Relaxed structures: Ti2Pt2AlAs

Films of Ti2Pt2AlAs with (100) faces were cut to different thicknesses. Each has the bulk's composition, and bare surfaces. Indices refer to the conventional cell of the ordered crystal (Pmn21). The in-plane lattice was held at the bulk's, and all atoms relaxed.

The (100) surface of Ti2Pt2AlAs (Pmn21), 3.9 Å film, relaxed in PBEsol (VASP):
12
Lattice="6.3792 0 0 0 7.5174 0 0 0 14.9258" pbc="T T F"
Al 0.158 4.737 5.985
As 3.276 6.68 6.169
Pt 2.63 4.172 6.556
Pt 5.902 7.069 6.877
Ti 1.778 1.286 6.961
Ti 4.906 2.367 6.969
Pt 0.478 3.31 8.049
Ti 4.601 5.045 7.964
Ti 1.474 6.126 7.957
Pt 3.749 0.414 8.369
As 3.103 2.921 8.756
Al 6.221 0.979 8.941

The (100) surface of Ti2Pt2AlAs (Pmn21), 5.8 Å film, relaxed in PBEsol (VASP) (doubtful: the cells may differ in a second way, such as a distortion that only some of them made, so their differences needn't come from the stated change):
18
Lattice="6.3792 0 0 0 7.5174 0 0 0 16.8517" pbc="T T F"
As 3.915 0.303 5.901
Al 1.058 3.949 6.323
Pt 3.161 5.387 6.497
Pt 6.142 6.265 6.509
Ti 1.425 0.833 6.686
Ti 4.029 2.798 6.833
Pt 3.303 0.146 8.426
Al 5.709 0.502 8.426
As 2.167 2.553 8.426
Pt 6.116 3.028 8.426
Ti 4.714 5.251 8.426
Ti 1.428 5.831 8.426
Ti 4.029 2.798 10.019
Ti 1.425 0.833 10.165
Pt 6.142 6.265 10.343
Pt 3.161 5.387 10.355
Al 1.058 3.949 10.529
As 3.915 0.303 10.951

The (100) surface of Ti2Pt2AlAs (Pmn21), 7.7 Å film, relaxed in PBEsol (VASP):
24
Lattice="6.3792 0 0 0 7.5174 0 0 0 18.7775" pbc="T T F"
Al 0.06 4.83 6.174
As 3.328 6.719 6.228
Pt 2.504 4.402 6.588
Pt 5.819 7.155 6.688
Ti 1.702 1.11 6.796
Ti 5.049 2.333 6.802
Pt 0.512 3.22 8.145
As 3.143 2.766 8.348
Ti 4.537 5.145 8.262
Ti 1.495 6.177 8.275
Pt 3.822 0.394 8.522
Al 6.296 0.853 8.711
Al 0.083 4.612 10.067
Pt 2.557 4.152 10.256
As 3.236 6.525 10.429
Ti 1.843 1.386 10.516
Ti 4.884 2.418 10.502
Pt 5.867 6.979 10.633
Ti 4.677 4.869 11.982
Ti 1.331 6.092 11.976
Pt 0.56 3.397 12.089
Pt 3.876 0.644 12.189
As 3.051 2.96 12.549
Al 6.32 1.071 12.604
